Relaxed structures: NbSn4S6Se4

Shear strain was applied to NbSn4S6Se4 between [11-20] and [1-100]. The strain is the decrease of the right angle between them, in hundredths of a radian. Indices refer to the conventional cell of the ordered crystal (P3m1). Only the atoms relaxed in the strained cells.

NbSn4S6Se4 (P3m1), relaxed in rVV10:
{"group": "P3m1", "cell": {"a": 3.746, "c": 29.84}, "sites": [["Nb", "1a", 0, 0, 0.2101], ["S", "1b", "1/3", "2/3", 0.256], ["S", "1b", "1/3", "2/3", 0.4488], ["S", "1b", "1/3", "2/3", 0.6441], ["S", "1b", "1/3", "2/3", 0.8489], ["S", "1c", "2/3", "1/3", 0.3489], ["S", "1c", "2/3", "1/3", 0.5443], ["Se", "1b", "1/3", "2/3", 0.0587], ["Se", "1c", "2/3", "1/3", 0.1561], ["Se", "1c", "2/3", "1/3", 0.743], ["Se", "1c", "2/3", "1/3", 0.947], ["Sn", "1a", 0, 0, 0.0026], ["Sn", "1a", 0, 0, 0.3988], ["Sn", "1a", 0, 0, 0.5941], ["Sn", "1a", 0, 0, 0.7985]]}

NbSn4S6Se4 (P3m1), relaxed in HSE06+D3(BJ):
{"group": "P3m1", "cell": {"a": 3.62, "c": 29.108}, "sites": [["Nb", "1a", 0, 0, 0.2087], ["S", "1b", "1/3", "2/3", 0.2561], ["S", "1b", "1/3", "2/3", 0.4473], ["S", "1b", "1/3", "2/3", 0.6445], ["S", "1b", "1/3", "2/3", 0.8497], ["S", "1c", "2/3", "1/3", 0.3475], ["S", "1c", "2/3", "1/3", 0.5447], ["Se", "1b", "1/3", "2/3", 0.0596], ["Se", "1c", "2/3", "1/3", 0.1542], ["Se", "1c", "2/3", "1/3", 0.7441], ["Se", "1c", "2/3", "1/3", 0.9483], ["Sn", "1a", 0, 0, 0.0038], ["Sn", "1a", 0, 0, 0.3973], ["Sn", "1a", 0, 0, 0.5945], ["Sn", "1a", 0, 0, 0.7995]]}

NbSn4S6Se4 (P3m1), +1.2% shear strain between [11-20] and [1-100], relaxed in r2SCAN+D3(BJ):
15
Lattice="1.8533 3.1879 0 1.8151 -3.1659 0 0 0 -30.2282" pbc="T T T"
Se 1.828 1.069 -28.708
S 1.826 -1.046 -25.62
Sn 3.666 0.024 -24.152
Se 1.834 1.072 -22.535
S 1.829 -1.048 -19.426
Sn 0.001 0 -17.964
S 1.841 1.07 -16.508
S 1.835 -1.049 -13.488
Sn 0.007 -0.001 -12.027
S 1.847 1.069 -10.569
S 1.84 -1.048 -7.701
Nb 1.853 3.187 -6.329
Se 1.841 1.07 -4.741
Se 1.824 -1.049 -1.727
Sn 3.66 0.021 -0.101

NbSn4S6Se4 (P3m1), +1.2% shear strain between [11-20] and [1-100], relaxed in rVV10:
15
Lattice="1.8927 3.2558 0 1.8538 -3.2333 0 0 0 -29.8371" pbc="T T T"
Se 1.868 1.094 -28.253
S 1.86 -1.07 -25.327
Sn 3.739 0.023 -23.824
Se 1.868 1.093 -22.168
S 1.866 -1.071 -19.22
Sn 1.892 3.255 -17.726
S 1.879 1.092 -16.24
S 1.875 -1.072 -13.392
Sn 0.008 -0.001 -11.902
S 1.888 1.092 -10.413
S 1.883 -1.07 -7.639
Nb 0.001 0 -6.27
Se 1.885 1.093 -4.658
Se 1.865 -1.069 -1.75
Sn 3.74 0.024 -0.078

NbSn4S6Se4 (P3m1), +1.2% shear strain between [11-20] and [1-100], relaxed in HSE06+D3(BJ):
15
Lattice="1.8288 3.1459 0 1.7912 -3.1242 0 0 0 -29.1107" pbc="T T T"
Se 1.805 1.057 -27.607
S 1.797 -1.035 -24.737
Sn 3.611 0.021 -23.275
Se 1.804 1.056 -21.664
S 1.803 -1.035 -18.762
Sn 3.619 0.021 -17.305
S 1.814 1.056 -15.856
S 1.814 -1.035 -13.022
Sn 0.01 0 -11.566
S 1.825 1.056 -10.117
S 1.818 -1.034 -7.454
Nb 0.005 0.001 -6.075
Se 1.818 1.056 -4.489
Se 1.803 -1.033 -1.734
Sn 3.614 0.022 -0.112

NbSn4S6Se4 (P3m1), +2.4% shear strain between [11-20] and [1-100], relaxed in r2SCAN+D3(BJ):
15
Lattice="1.8723 3.1989 0 1.7961 -3.1549 0 0 0 -30.2282" pbc="T T T"
Se 1.82 1.078 -28.71
S 1.819 -1.035 -25.622
Sn 3.664 0.047 -24.154
Se 1.835 1.084 -22.537
S 1.823 -1.037 -19.425
Sn 0.002 0 -17.962
S 1.847 1.081 -16.506
S 1.837 -1.036 -13.485
Sn 0.015 0.001 -12.024
S 1.861 1.082 -10.566
S 1.847 -1.036 -7.701
Nb 3.664 0.038 -6.33
Se 1.848 1.083 -4.742
Se 1.813 -1.04 -1.73
Sn 3.65 0.041 -0.103

NbSn4S6Se4 (P3m1), +2.4% shear strain between [11-20] and [1-100], relaxed in rVV10:
15
Lattice="1.9122 3.267 0 1.8343 -3.2221 0 0 0 -29.8371" pbc="T T T"
Se 1.863 1.106 -28.251
S 1.848 -1.058 -25.326
Sn 3.733 0.047 -23.823
Se 1.865 1.106 -22.167
S 1.858 -1.059 -19.219
Sn 3.745 0.045 -17.726
S 1.884 1.104 -16.24
S 1.875 -1.06 -13.394
Sn 0.015 -0.001 -11.904
S 1.902 1.103 -10.415
S 1.895 -1.058 -7.639
Nb 1.908 3.258 -6.272
Se 1.9 1.107 -4.66
Se 1.858 -1.058 -1.748
Sn 3.734 0.046 -0.076

NbSn4S6Se4 (P3m1), +2.4% shear strain between [11-20] and [1-100], relaxed in HSE06+D3(BJ):
15
Lattice="1.8477 3.1568 0 1.7724 -3.1133 0 0 0 -29.1107" pbc="T T T"
Se 1.8 1.068 -27.606
S 1.786 -1.022 -24.738
Sn 3.605 0.045 -23.276
Se 1.8 1.069 -21.664
S 1.797 -1.023 -18.762
Sn 3.618 0.044 -17.305
S 1.819 1.067 -15.855
S 1.816 -1.026 -13.023
Sn 0.017 -0.002 -11.567
S 1.838 1.065 -10.118
S 1.826 -1.025 -7.454
Nb 0.009 0 -6.075
Se 1.825 1.066 -4.488
Se 1.797 -1.022 -1.734
Sn 3.609 0.045 -0.111

NbSn4S6Se4 (P3m1), +3.6% shear strain between [11-20] and [1-100], relaxed in r2SCAN+D3(BJ):
15
Lattice="1.8914 3.2099 0 1.777 -3.1439 0 0 0 -30.2282" pbc="T T T"
Se 1.821 1.092 -28.708
S 1.8 -1.029 -25.622
Sn 3.651 0.064 -24.153
Se 1.824 1.09 -22.537
S 1.814 -1.029 -19.426
Sn 1.89 3.208 -17.964
S 1.851 1.091 -16.507
S 1.841 -1.024 -13.487
Sn 0.025 0.003 -12.026
S 1.877 1.096 -10.568
S 1.856 -1.023 -7.7
Nb 1.891 3.204 -6.331
Se 1.858 1.097 -4.741
Se 1.811 -1.026 -1.727
Sn 3.65 0.066 -0.1

NbSn4S6Se4 (P3m1), +3.6% shear strain between [11-20] and [1-100], relaxed in rVV10:
15
Lattice="1.9316 3.2782 0 1.8148 -3.2108 0 0 0 -29.8371" pbc="T T T"
Se 1.859 1.118 -28.251
S 1.837 -1.047 -25.327
Sn 3.729 0.07 -23.824
Se 1.863 1.118 -22.167
S 1.85 -1.048 -19.22
Sn 3.744 0.068 -17.726
S 1.89 1.117 -16.24
S 1.875 -1.05 -13.394
Sn 0.022 -0.001 -11.904
S 1.916 1.115 -10.415
S 1.903 -1.045 -7.637
Nb 1.925 3.259 -6.273
Se 1.912 1.121 -4.658
Se 1.851 -1.046 -1.748
Sn 3.729 0.07 -0.075

NbSn4S6Se4 (P3m1), +3.6% shear strain between [11-20] and [1-100], relaxed in HSE06+D3(BJ):
15
Lattice="1.8665 3.1676 0 1.7536 -3.1025 0 0 0 -29.1107" pbc="T T T"
Se 1.793 1.078 -27.607
S 1.782 -1.008 -24.738
Sn 3.606 0.071 -23.276
Se 1.802 1.084 -21.664
S 1.793 -1.01 -18.763
Sn 1.753 -3.1 -17.306
S 1.826 1.081 -15.856
S 1.818 -1.017 -13.021
Sn 0.024 -0.004 -11.566
S 1.85 1.074 -10.116
S 1.828 -1.019 -7.454
Nb 0.008 -0.001 -6.075
Se 1.826 1.072 -4.488
Se 1.787 -1.013 -1.735
Sn 3.6 0.065 -0.112
